Relaxed structures: Y2SSeH2

One point defect at a time was put into Y2SSeH2: H vacancy; Se-on-S antisite; S-on-Se antisite. The perfect cell has 54 atoms. Its lattice was held, and the atoms relaxed.

A neutral H vacancy in Y2SSeH2 (P-3m1), 54-atom cell, spin-polarized, relaxed in HSE06:
{"group": "R3m", "cell": {"a": 11.379, "c": 22.793}, "sites": [["H", "3a", 0, 0, 0.4703], ["H", "3a", 0, 0, 0.8037], ["H", "9b", 0.2219, 0.4438, 0.3072], ["H", "9b", 0.2221, 0.4442, 0.9743], ["H", "9b", 0.2221, 0.4443, 0.6411], ["H", "18c", 0, 0.3345, 0.1369], ["S", "9b", 0.11, 0.22, 0.0566], ["S", "9b", 0.1107, 0.2214, 0.722], ["S", "9b", 0.1111, 0.2221, 0.3887], ["Se", "9b", 0.11, 0.2201, 0.2213], ["Se", "9b", 0.1107, 0.2213, 0.8892], ["Se", "9b", 0.111, 0.5555, 0.2222], ["Y", "3a", 0, 0, 0.3084], ["Y", "3a", 0, 0, 0.6416], ["Y", "3a", 0, 0, 0.9758], ["Y", "9b", 0.2201, 0.4402, 0.8025], ["Y", "9b", 0.222, 0.111, 0.8026], ["Y", "9b", 0.2222, 0.4444, 0.1359], ["Y", "18c", 0, 0.3335, 0.6419]]}

A neutral H vacancy in Y2SSeH2 (P-3m1), 54-atom cell, spin-polarized, relaxed in PBEsol:
{"group": "R3m", "cell": {"a": 11.279, "c": 22.516}, "sites": [["H", "3a", 0, 0, 0.4704], ["H", "3a", 0, 0, 0.8039], ["H", "9b", 0.2219, 0.4438, 0.307], ["H", "9b", 0.2221, 0.4443, 0.6409], ["H", "9b", 0.2222, 0.4443, 0.9741], ["H", "18c", 0.0002, 0.3346, 0.1371], ["S", "9b", 0.1099, 0.2199, 0.0566], ["S", "9b", 0.1106, 0.2212, 0.722], ["S", "9b", 0.1111, 0.2222, 0.3888], ["Se", "9b", 0.11, 0.22, 0.2212], ["Se", "9b", 0.1106, 0.2212, 0.8892], ["Se", "9b", 0.111, 0.5555, 0.2222], ["Y", "3a", 0, 0, 0.3086], ["Y", "3a", 0, 0, 0.6417], ["Y", "3a", 0, 0, 0.9758], ["Y", "9b", 0.2197, 0.4395, 0.8024], ["Y", "9b", 0.222, 0.111, 0.8024], ["Y", "9b", 0.2222, 0.4444, 0.1358], ["Y", "18c", 0, 0.3336, 0.6421]]}

A neutral H vacancy in Y2SSeH2 (P-3m1), 54-atom cell, spin-polarized, relaxed in r2SCAN:
{"group": "R3m", "cell": {"a": 11.41, "c": 22.907}, "sites": [["H", "3a", 0, 0, 0.4702], ["H", "3a", 0, 0, 0.8037], ["H", "9b", 0.2219, 0.4438, 0.3072], ["H", "9b", 0.2221, 0.4441, 0.9743], ["H", "9b", 0.2221, 0.4443, 0.6411], ["H", "18c", 0.0001, 0.3346, 0.1369], ["S", "9b", 0.11, 0.2199, 0.0566], ["S", "9b", 0.1106, 0.2213, 0.7219], ["S", "9b", 0.1111, 0.2221, 0.3887], ["Se", "9b", 0.11, 0.22, 0.2212], ["Se", "9b", 0.1106, 0.2213, 0.8892], ["Se", "9b", 0.111, 0.5555, 0.2222], ["Y", "3a", 0, 0, 0.3084], ["Y", "3a", 0, 0, 0.6415], ["Y", "3a", 0, 0, 0.9757], ["Y", "9b", 0.22, 0.44, 0.8026], ["Y", "9b", 0.222, 0.111, 0.8026], ["Y", "9b", 0.2222, 0.4444, 0.1359], ["Y", "18c", 0, 0.3335, 0.6418]]}

A neutral Se-on-S antisite in Y2SSeH2 (P-3m1), 54-atom cell, relaxed in HSE06:
{"group": "R-3m", "cell": {"a": 11.379, "c": 22.793}, "sites": [["H", "18h", 0.1106, 0.2212, 0.5852], ["H", "18h", 0.1109, 0.5554, 0.5845], ["H", "18h", 0.1109, 0.5555, 0.9187], ["S", "6c", 0, 0, 0.3334], ["S", "18f", 0, 0.333, 0], ["Se", "3a", 0, 0, 0], ["Se", "3b", 0, 0, 0.5], ["Se", "6c", 0, 0, 0.1673], ["Se", "18g", 0, 0.333, 0.5], ["Y", "18h", 0.109, 0.5545, 0.7485], ["Y", "18h", 0.111, 0.5555, 0.4135], ["Y", "18h", 0.1111, 0.2222, 0.4134]]}

A neutral Se-on-S antisite in Y2SSeH2 (P-3m1), 54-atom cell, relaxed in PBEsol:
{"group": "R-3m", "cell": {"a": 11.279, "c": 22.516}, "sites": [["H", "18h", 0.1106, 0.2211, 0.585], ["H", "18h", 0.111, 0.5555, 0.9185], ["H", "18h", 0.111, 0.5555, 0.5844], ["S", "6c", 0, 0, 0.3333], ["S", "18f", 0, 0.333, 0], ["Se", "3a", 0, 0, 0], ["Se", "3b", 0, 0, 0.5], ["Se", "6c", 0, 0, 0.1672], ["Se", "18g", 0, 0.333, 0.5], ["Y", "18h", 0.1089, 0.5544, 0.7483], ["Y", "18h", 0.1111, 0.5555, 0.4134], ["Y", "18h", 0.1111, 0.2222, 0.4133]]}

A neutral Se-on-S antisite in Y2SSeH2 (P-3m1), 54-atom cell, relaxed in r2SCAN:
{"group": "R-3m", "cell": {"a": 11.41, "c": 22.907}, "sites": [["H", "18h", 0.1106, 0.2213, 0.5853], ["H", "18h", 0.1108, 0.5554, 0.5845], ["H", "18h", 0.1109, 0.5555, 0.9188], ["S", "6c", 0, 0, 0.3334], ["S", "18f", 0, 0.3331, 0], ["Se", "3a", 0, 0, 0], ["Se", "3b", 0, 0, 0.5], ["Se", "6c", 0, 0, 0.1673], ["Se", "18g", 0, 0.333, 0.5], ["Y", "18h", 0.109, 0.5545, 0.7485], ["Y", "18h", 0.111, 0.5555, 0.4135], ["Y", "18h", 0.1111, 0.2222, 0.4135]]}

A neutral S-on-Se antisite in Y2SSeH2 (P-3m1), 54-atom cell, relaxed in HSE06:
{"group": "R-3m", "cell": {"a": 11.379, "c": 22.793}, "sites": [["H", "18h", 0.1105, 0.5552, 0.4185], ["H", "18h", 0.1111, 0.2221, 0.0847], ["H", "18h", 0.1111, 0.5556, 0.0854], ["S", "3a", 0, 0, 0], ["S", "3b", 0, 0, 0.5], ["S", "6c", 0, 0, 0.166], ["S", "18g", 0, 0.3341, 0.5], ["Se", "6c", 0, 0, 0.3333], ["Se", "18f", 0, 0.3339, 0], ["Y", "18h", 0.1102, 0.2204, 0.9152], ["Y", "18h", 0.111, 0.2221, 0.2466], ["Y", "18h", 0.1111, 0.5556, 0.2469]]}

A neutral S-on-Se antisite in Y2SSeH2 (P-3m1), 54-atom cell, relaxed in PBEsol:
{"group": "R-3m", "cell": {"a": 11.279, "c": 22.516}, "sites": [["H", "18h", 0.1104, 0.5552, 0.4183], ["H", "18h", 0.1111, 0.5555, 0.7512], ["H", "18h", 0.1111, 0.5555, 0.0852], ["S", "3a", 0, 0, 0], ["S", "3b", 0, 0, 0.5], ["S", "6c", 0, 0, 0.166], ["S", "18g", 0, 0.3342, 0.5], ["Se", "6c", 0, 0, 0.3333], ["Se", "18f", 0, 0.3341, 0], ["Y", "18h", 0.1102, 0.2203, 0.9151], ["Y", "18h", 0.111, 0.2221, 0.2465], ["Y", "18h", 0.1111, 0.5555, 0.2467]]}

A neutral S-on-Se antisite in Y2SSeH2 (P-3m1), 54-atom cell, relaxed in r2SCAN:
{"group": "R-3m", "cell": {"a": 11.41, "c": 22.907}, "sites": [["H", "18h", 0.1105, 0.5553, 0.4186], ["H", "18h", 0.111, 0.2221, 0.0847], ["H", "18h", 0.1111, 0.5556, 0.0854], ["S", "3a", 0, 0, 0], ["S", "3b", 0, 0, 0.5], ["S", "6c", 0, 0, 0.166], ["S", "18g", 0, 0.334, 0.5], ["Se", "6c", 0, 0, 0.3333], ["Se", "18f", 0, 0.3338, 0], ["Y", "18h", 0.1102, 0.2204, 0.9152], ["Y", "18h", 0.111, 0.2221, 0.2467], ["Y", "18h", 0.1111, 0.5555, 0.2469]]}
